Relaxed structures: YbCd2

Films of YbCd2 with (10-10) faces were cut to different thicknesses. Each has the bulk's composition, and bare surfaces. The in-plane lattice was held at the bulk's, and all atoms relaxed.

YbCd2 (P63/mmc), relaxed in r2SCAN:
{"group": "P6_3/mmc", "cell": {"a": 5.961, "c": 9.426}, "sites": [["Cd", "2a", 0, 0, 0], ["Cd", "6h", 0.1707, 0.3413, 0.75], ["Yb", "4f", "1/3", "2/3", 0.0602]]}

YbCd2 (P63/mmc), relaxed in PBEsol:
{"group": "P6_3/mmc", "cell": {"a": 5.895, "c": 9.323}, "sites": [["Cd", "2a", 0, 0, 0], ["Cd", "6h", 0.1706, 0.3411, 0.75], ["Yb", "4f", "1/3", "2/3", 0.0599]]}

The (10-10) surface of YbCd2 (P63/mmc), 5.1 Å film, relaxed in r2SCAN:
12
Lattice="5.9608 0 0 0 9.4266 0 0 0 16.4964" pbc="T T F"
Cd 2.98 2.357 6.235
Yb 0 0.491 6.58
Yb 0 4.222 6.58
Cd 1.425 7.07 7.547
Cd 4.536 7.07 7.547
Cd 2.98 0 8.248
Cd 2.98 4.713 8.248
Cd 1.425 2.357 8.949
Cd 4.536 2.357 8.949
Yb 0 5.205 9.917
Yb 0 8.935 9.917
Cd 2.98 7.07 10.262

The (10-10) surface of YbCd2 (P63/mmc), 5.1 Å film, relaxed in PBEsol:
12
Lattice="5.8945 0 0 0 9.3234 0 0 0 16.4964" pbc="T T F"
Cd 2.947 2.331 6.256
Yb 0 0.501 6.608
Yb 0 4.161 6.608
Cd 1.412 6.993 7.53
Cd 4.483 6.993 7.53
Cd 2.947 0 8.248
Cd 2.947 4.662 8.248
Cd 1.412 2.331 8.966
Cd 4.483 2.331 8.966
Yb 0 5.163 9.888
Yb 0 8.823 9.888
Cd 2.947 6.993 10.241

The (10-10) surface of YbCd2 (P63/mmc), 10.2 Å film, relaxed in r2SCAN:
24
Lattice="5.9608 0 0 0 9.4266 0 0 0 21.6154" pbc="T T F"
Cd 2.98 2.357 6.282
Yb 0 0.544 6.578
Yb 0 4.17 6.578
Cd 1.443 7.07 7.41
Cd 4.518 7.07 7.41
Cd 2.98 4.733 8.24
Cd 2.98 9.407 8.24
Cd 1.459 2.357 9.04
Cd 4.501 2.357 9.04
Yb 0 5.275 9.979
Yb 0 8.865 9.979
Cd 2.98 7.07 10.066
Cd 0 2.357 11.55
Yb 2.98 0.562 11.636
Yb 2.98 4.151 11.636
Cd 1.521 7.07 12.575
Cd 4.44 7.07 12.575
Cd 0 0.02 13.376
Cd 0 4.694 13.376
Cd 1.538 2.357 14.205
Cd 4.423 2.357 14.205
Yb 2.98 5.257 15.038
Yb 2.98 8.883 15.038
Cd 0 7.07 15.333

The (10-10) surface of YbCd2 (P63/mmc), 10.2 Å film, relaxed in PBEsol:
24
Lattice="5.8945 0 0 0 9.3234 0 0 0 21.6154" pbc="T T F"
Cd 2.947 2.331 6.345
Yb 0 0.542 6.641
Yb 0 4.12 6.641
Cd 1.427 6.993 7.435
Cd 4.468 6.993 7.435
Cd 2.947 4.677 8.266
Cd 2.947 9.308 8.266
Cd 1.443 2.331 9.07
Cd 4.452 2.331 9.07
Yb 0 5.218 9.991
Yb 0 8.767 9.991
Cd 2.947 6.993 10.06
Yb 2.947 0.557 11.624
Cd 0 2.331 11.555
Yb 2.947 4.105 11.624
Cd 1.504 6.993 12.545
Cd 4.39 6.993 12.545
Cd 0 0.016 13.349
Cd 0 4.646 13.349
Cd 1.521 2.331 14.181
Cd 4.374 2.331 14.181
Yb 2.947 5.203 14.974
Yb 2.947 8.782 14.974
Cd 0 6.993 15.27

The (10-10) surface of YbCd2 (P63/mmc), 15.4 Å film, relaxed in r2SCAN:
36
Lattice="5.9608 0 0 0 9.4266 0 0 0 26.7345" pbc="T T F"
Cd 2.98 2.357 6.292
Yb 0 0.548 6.552
Yb 0 4.166 6.552
Cd 1.44 7.07 7.379
Cd 4.521 7.07 7.379
Cd 2.98 4.729 8.226
Cd 2.98 9.411 8.226
Cd 1.459 2.357 9.056
Cd 4.501 2.357 9.056
Yb 0 5.269 9.935
Yb 0 8.87 9.935
Cd 2.98 7.07 10.024
Yb 2.98 0.57 11.628
Cd 0 2.357 11.583
Yb 2.98 4.143 11.628
Cd 1.52 7.07 12.511
Cd 4.441 7.07 12.511
Cd 0 0 13.367
Cd 0 4.713 13.367
Cd 1.52 2.357 14.223
Cd 4.441 2.357 14.223
Yb 2.98 5.284 15.107
Yb 2.98 8.856 15.107
Cd 0 7.07 15.152
Cd 2.98 2.357 16.711
Yb 0 0.556 16.799
Yb 0 4.157 16.799
Cd 1.459 7.07 17.678
Cd 4.501 7.07 17.678
Cd 2.98 0.015 18.508
Cd 2.98 4.698 18.508
Cd 1.44 2.357 19.356
Cd 4.521 2.357 19.356
Yb 0 5.261 20.182
Yb 0 8.879 20.182
Cd 2.98 7.07 20.442

The (10-10) surface of YbCd2 (P63/mmc), 15.4 Å film, relaxed in PBEsol:
36
Lattice="5.8945 0 0 0 9.3234 0 0 0 26.7345" pbc="T T F"
Cd 2.947 2.331 6.372
Yb 0 0.545 6.635
Yb 0 4.116 6.635
Cd 1.424 6.993 7.436
Cd 4.47 6.993 7.436
Cd 2.947 4.673 8.279
Cd 2.947 9.313 8.279
Cd 1.443 2.331 9.109
Cd 4.451 2.331 9.109
Yb 0 5.214 9.971
Yb 0 8.771 9.971
Cd 2.947 6.993 10.053
Yb 2.947 0.562 11.643
Cd 0 2.331 11.608
Yb 2.947 4.1 11.643
Cd 1.503 6.993 12.52
Cd 4.391 6.993 12.52
Cd 0 0 13.367
Cd 0 4.662 13.367
Cd 1.503 2.331 14.214
Cd 4.391 2.331 14.214
Yb 2.947 5.223 15.091
Cd 0 6.993 15.127
Yb 2.947 8.762 15.091
Cd 2.947 2.331 16.681
Yb 0 0.552 16.764
Yb 0 4.11 16.764
Cd 1.443 6.993 17.625
Cd 4.451 6.993 17.625
Cd 2.947 0.011 18.456
Cd 2.947 4.651 18.456
Cd 1.424 2.331 19.299
Cd 4.47 2.331 19.299
Yb 0 5.207 20.099
Yb 0 8.778 20.099
Cd 2.947 6.993 20.363
